Relaxed structures: ZrSbSe

In ZrSbSe, one Sb atom in 10 was replaced by Ge, Mo or Pb. All runs used one cell of 30 atoms, in which the atoms and the lattice relaxed.

ZrSbSe (C2/m), relaxed in r2SCAN:
{"group": "C2/m", "cell": {"a": 6.823, "b": 13.11, "c": 3.822, "beta": 124.08}, "sites": [["Sb", "4i", 0.243, 0, 0.2432], ["Se", "4h", 0, 0.2108, 0.5], ["Zr", "4g", 0, 0.3595, 0]]}

ZrSbSe (C2/m), relaxed in PBEsol:
{"group": "C2/m", "cell": {"a": 6.746, "b": 12.892, "c": 3.752, "beta": 123.78}, "sites": [["Sb", "4i", 0.2427, 0, 0.243], ["Se", "4h", 0, 0.2072, 0.5], ["Zr", "4g", 0, 0.3594, 0]]}

ZrSbSe (C2/m), relaxed in HSE06:
{"group": "C2/m", "cell": {"a": 6.785, "b": 13.01, "c": 3.794, "beta": 124.0}, "sites": [["Sb", "4i", 0.2416, 0, 0.2413], ["Se", "4h", 0, 0.21, 0.5], ["Zr", "4g", 0, 0.3597, 0]]}

Ge substituting for Sb in ZrSbSe (C2/m), 1 in 10, relaxed in r2SCAN:
30
Lattice="5.6475 2.8087 -6.5989 5.6475 2.8087 6.5989 7.5312 -5.6196 0" pbc="T T T"
Zr 7.536 0.02 -4.743
Zr 11.328 -0.044 -4.733
Se 11.294 -2.815 -3.83
Se 7.525 2.81 -3.821
Se 5.652 -0.004 -2.777
Se 9.418 -0.009 -2.774
Se 13.177 -0.007 -2.752
Zr 9.38 -2.845 -1.865
Zr 5.635 2.798 -1.854
Zr 9.421 2.826 -1.85
Ge 7.534 -4.19 0
Sb 3.793 -1.374 0
Sb 7.528 -1.425 0
Sb 11.268 -1.353 0
Sb 15.052 -1.382 0
Sb 7.528 1.336 0
Sb 3.724 1.359 0
Sb 11.305 1.415 0
Sb 15.095 1.351 0
Sb 11.304 4.389 0
Zr 9.421 2.826 1.85
Zr 9.38 -2.845 1.865
Zr 5.635 2.798 1.854
Se 5.652 -0.004 2.777
Se 9.418 -0.009 2.774
Se 13.177 -0.007 2.752
Se 11.294 -2.815 3.83
Se 7.525 2.81 3.821
Zr 7.536 0.02 4.743
Zr 11.328 -0.044 4.733

Ge substituting for Sb in ZrSbSe (C2/m), 1 in 10, relaxed in PBEsol:
30
Lattice="5.5518 2.7866 -6.483 5.5518 2.7866 6.483 7.4043 -5.577 0" pbc="T T T"
Zr 7.408 0.017 -4.658
Zr 11.134 -0.042 -4.65
Se 11.106 -2.793 -3.811
Se 7.394 2.787 -3.803
Se 5.555 -0.007 -2.68
Se 9.259 -0.009 -2.68
Se 12.954 -0.006 -2.659
Zr 9.226 -2.823 -1.834
Zr 5.54 2.776 -1.823
Zr 9.26 2.802 -1.822
Ge 7.406 -4.161 0
Sb 3.73 -1.362 0
Sb 7.405 -1.411 0
Sb 14.798 -1.371 0
Sb 11.078 -1.342 0
Sb 3.662 1.347 0
Sb 7.403 1.324 0
Sb 14.835 1.339 0
Sb 11.111 1.4 0
Sb 11.111 4.354 0
Zr 9.226 -2.823 1.834
Zr 5.54 2.776 1.823
Zr 9.26 2.802 1.822
Se 5.555 -0.007 2.68
Se 9.259 -0.009 2.68
Se 12.954 -0.006 2.659
Se 11.106 -2.793 3.811
Se 7.394 2.787 3.803
Zr 7.408 0.017 4.658
Zr 11.134 -0.042 4.65

Ge substituting for Sb in ZrSbSe (C2/m), 1 in 10, relaxed in HSE06:
30
Lattice="5.5888 2.7949 -6.5653 5.5888 2.7949 6.5653 7.4546 -5.5956 0" pbc="T T T"
Zr 7.461 0.015 -4.724
Zr 11.211 -0.039 -4.699
Se 11.182 -2.802 -3.824
Se 7.447 2.797 -3.809
Se 5.593 -0.006 -2.754
Se 9.317 -0.011 -2.745
Se 13.041 -0.008 -2.716
Zr 9.284 -2.83 -1.865
Zr 5.575 2.786 -1.839
Zr 9.323 2.809 -1.832
Ge 7.459 -4.188 0
Sb 3.758 -1.361 0
Sb 7.449 -1.411 0
Sb 14.897 -1.37 0
Sb 11.143 -1.343 0
Sb 3.672 1.343 0
Sb 7.445 1.321 0
Sb 14.958 1.335 0
Sb 11.192 1.393 0
Sb 11.19 4.366 0
Zr 5.575 2.786 1.839
Zr 9.323 2.809 1.832
Zr 9.284 -2.83 1.865
Se 9.317 -0.011 2.745
Se 13.041 -0.008 2.716
Se 5.593 -0.006 2.754
Se 11.182 -2.802 3.824
Se 7.447 2.797 3.809
Zr 7.461 0.015 4.724
Zr 11.211 -0.039 4.699

Mo substituting for Sb in ZrSbSe (C2/m), 1 in 10, relaxed in r2SCAN:
30
Lattice="5.5077 2.8127 -6.7412 5.5077 2.8127 6.7412 7.3484 -5.6352 0" pbc="T T T"
Zr 7.376 -0.018 -4.842
Zr 11.11 0.056 -4.752
Se 11.071 -2.848 -3.92
Se 7.303 2.806 -3.867
Se 5.525 0.012 -2.836
Se 9.178 -0.017 -2.829
Se 12.868 0.004 -2.702
Zr 9.116 -2.812 -2.001
Zr 5.46 2.759 -1.857
Zr 9.179 2.787 -1.908
Mo 7.093 -4.161 0
Sb 7.465 -1.462 0
Sb 3.667 -1.392 0
Sb 10.968 -1.364 0
Sb 14.706 -1.426 0
Sb 3.369 1.344 0
Sb 7.31 1.318 0
Sb 15.084 1.329 0
Sb 11.057 1.423 0
Sb 11.016 4.418 0
Zr 5.46 2.759 1.857
Zr 9.179 2.787 1.908
Zr 9.116 -2.812 2.001
Se 12.868 0.004 2.702
Se 5.525 0.012 2.836
Se 9.178 -0.017 2.829
Se 11.071 -2.848 3.92
Se 7.303 2.806 3.867
Zr 7.376 -0.018 4.842
Zr 11.11 0.056 4.752

Mo substituting for Sb in ZrSbSe (C2/m), 1 in 10, relaxed in PBEsol:
30
Lattice="5.378 2.7887 -6.6523 5.378 2.7887 6.6523 7.1792 -5.5947 0" pbc="T T T"
Zr 7.211 -0.033 -4.776
Zr 10.848 0.056 -4.681
Se 10.814 -2.833 -3.918
Se 7.123 2.775 -3.861
Se 5.398 0.014 -2.76
Se 8.969 -0.018 -2.745
Se 12.568 -0.017 -2.62
Zr 8.902 -2.789 -1.975
Zr 8.963 2.763 -1.89
Zr 5.327 2.732 -1.835
Mo 6.988 -4.127 0
Sb 3.603 -1.378 0
Sb 7.258 -1.438 0
Sb 10.698 -1.355 0
Sb 14.356 -1.413 0
Sb 3.264 1.324 0
Sb 7.136 1.307 0
Sb 14.732 1.313 0
Sb 10.791 1.405 0
Sb 10.772 4.393 0
Zr 5.327 2.732 1.835
Zr 8.963 2.763 1.89
Zr 8.902 -2.789 1.975
Se 12.568 -0.017 2.62
Se 8.969 -0.018 2.745
Se 5.398 0.014 2.76
Se 10.814 -2.833 3.918
Se 7.123 2.775 3.861
Zr 10.848 0.056 4.681
Zr 7.211 -0.033 4.776

Mo substituting for Sb in ZrSbSe (C2/m), 1 in 10, relaxed in HSE06:
30
Lattice="5.4303 2.7998 -6.7204 5.4303 2.7998 6.7204 7.246 -5.611 0" pbc="T T T"
Zr 7.267 -0.026 -4.826
Zr 10.959 0.052 -4.745
Se 10.921 -2.841 -3.924
Se 7.194 2.785 -3.861
Se 5.444 0.009 -2.813
Se 9.053 -0.017 -2.815
Se 12.683 -0.002 -2.678
Zr 8.989 -2.793 -2.007
Zr 9.049 2.773 -1.903
Zr 5.379 2.744 -1.845
Mo 7.054 -4.128 0
Sb 3.613 -1.378 0
Sb 7.366 -1.432 0
Sb 14.505 -1.407 0
Sb 10.802 -1.348 0
Sb 3.276 1.325 0
Sb 7.208 1.306 0
Sb 14.882 1.311 0
Sb 10.903 1.405 0
Sb 10.866 4.415 0
Zr 5.379 2.744 1.845
Zr 9.049 2.773 1.903
Zr 8.989 -2.793 2.007
Se 12.683 -0.002 2.678
Se 5.444 0.009 2.813
Se 9.053 -0.017 2.815
Se 10.921 -2.841 3.924
Se 7.194 2.785 3.861
Zr 10.959 0.052 4.745
Zr 7.267 -0.026 4.826

Pb substituting for Sb in ZrSbSe (C2/m), 1 in 10, relaxed in r2SCAN:
30
Lattice="5.6698 2.8391 -6.6129 5.6698 2.8391 6.6129 7.5629 -5.6846 0" pbc="T T T"
Zr 7.559 -0.04 -4.771
Zr 11.334 0.046 -4.68
Se 11.385 -2.81 -3.842
Se 7.545 2.87 -3.808
Se 5.663 0.008 -2.8
Se 9.424 0.015 -2.771
Se 13.239 0.016 -2.736
Zr 9.474 -2.806 -1.939
Zr 5.668 2.834 -1.835
Zr 9.442 2.812 -1.837
Pb 7.573 -4.361 0
Sb 3.774 -1.394 0
Sb 7.558 -1.416 0
Sb 11.322 -1.406 0
Sb 15.137 -1.401 0
Sb 11.352 1.347 0
Sb 3.674 1.373 0
Sb 7.532 1.353 0
Sb 15.242 1.373 0
Sb 11.348 4.23 0
Zr 5.668 2.834 1.835
Zr 9.442 2.812 1.837
Zr 9.474 -2.806 1.939
Se 13.239 0.016 2.736
Se 5.663 0.008 2.8
Se 9.424 0.015 2.771
Se 11.385 -2.81 3.842
Se 7.545 2.87 3.808
Zr 11.334 0.046 4.68
Zr 7.559 -0.04 4.771

Pb substituting for Sb in ZrSbSe (C2/m), 1 in 10, relaxed in PBEsol:
30
Lattice="5.5806 2.8161 -6.4878 5.5806 2.8161 6.4878 7.4437 -5.638 0" pbc="T T T"
Zr 7.441 -0.035 -4.671
Zr 11.149 0.04 -4.601
Se 11.204 -2.794 -3.818
Se 7.425 2.839 -3.791
Se 5.574 0.01 -2.694
Se 9.278 0.016 -2.672
Se 13.03 0.006 -2.653
Zr 9.327 -2.785 -1.892
Zr 5.58 2.81 -1.807
Zr 9.295 2.794 -1.814
Pb 7.451 -4.324 0
Sb 3.714 -1.376 0
Sb 7.443 -1.397 0
Sb 11.151 -1.386 0
Sb 14.896 -1.384 0
Sb 7.421 1.344 0
Sb 11.169 1.34 0
Sb 3.64 1.365 0
Sb 14.971 1.363 0
Sb 11.167 4.204 0
Zr 5.58 2.81 1.807
Zr 9.295 2.794 1.814
Zr 9.327 -2.785 1.892
Se 5.574 0.01 2.694
Se 9.278 0.016 2.672
Se 13.03 0.006 2.653
Se 11.204 -2.794 3.818
Se 7.425 2.839 3.791
Zr 11.149 0.04 4.601
Zr 7.441 -0.035 4.671

Pb substituting for Sb in ZrSbSe (C2/m), 1 in 10, relaxed in HSE06:
30
Lattice="5.6175 2.825 -6.5759 5.6175 2.825 6.5759 7.4946 -5.6593 0" pbc="T T T"
Zr 7.492 -0.039 -4.748
Zr 11.232 0.044 -4.647
Se 11.282 -2.802 -3.831
Se 7.476 2.852 -3.794
Se 5.612 0.006 -2.776
Se 9.334 0.01 -2.742
Se 13.118 0.01 -2.702
Zr 9.384 -2.794 -1.932
Zr 5.614 2.823 -1.82
Zr 9.356 2.799 -1.822
Pb 7.502 -4.347 0
Sb 3.748 -1.38 0
Sb 7.487 -1.402 0
Sb 11.21 -1.393 0
Sb 15.002 -1.388 0
Sb 7.458 1.341 0
Sb 11.248 1.333 0
Sb 3.629 1.359 0
Sb 15.114 1.357 0
Sb 11.248 4.218 0
Zr 5.614 2.823 1.82
Zr 9.356 2.799 1.822
Zr 9.384 -2.794 1.932
Se 9.334 0.01 2.742
Se 13.118 0.01 2.702
Se 5.612 0.006 2.776
Se 11.282 -2.802 3.831
Se 7.476 2.852 3.794
Zr 11.232 0.044 4.647
Zr 7.492 -0.039 4.748
